Crystal record: Pd3NiTe4 (R3m)

This crystal was derived from Pt3NiTe4 (R3m; itself made from PtTe by substitution) by replacing Pt by Pd.

rev-vdW-DF2: plane-wave DFT (VASP), gave the structure

Computing times, on virtual CPUs of a shared server
Method | k-points | One run
rev-vdW-DF2 (VASP) | 11×11×11 | 2.8 min on 12 CPUs
One run is the wall time to compute the 8-atom cell from scratch, at fixed geometry with those k-points, plus any analysis of its bands, orbitals and charges, which differs between methods.

The density of states is a broadened average over interpolated bands, and can be 20% or more from the value at the Fermi level itself. The properties listed below are for a state with no moment on Ni.

Trigonal, R3m (No. 160, hexagonal axes), with a = 3.961 Å, c = 39.011 Å
Ni 3a (0, 0, 0.6847)
Te 3a (0, 0, 0.4491), 3a (0, 0, 0.0443), 3a (0, 0, 0.9521), 3a (0, 0, 0.5508)
Pd 3a (0, 0, 0.3197), 3a (0, 0, 0.1846), 3a (0, 0, 0.8148)

Method | Formation energy (eV/atom) | Volume per atom (Å³) | Density of states at E_F (states/eV per atom)
rev-vdW-DF2 | −0.242 | 22.08 | 0.54

It has no band gap in rev-vdW-DF2, and the states at the Fermi level are mainly Te p and Pd d.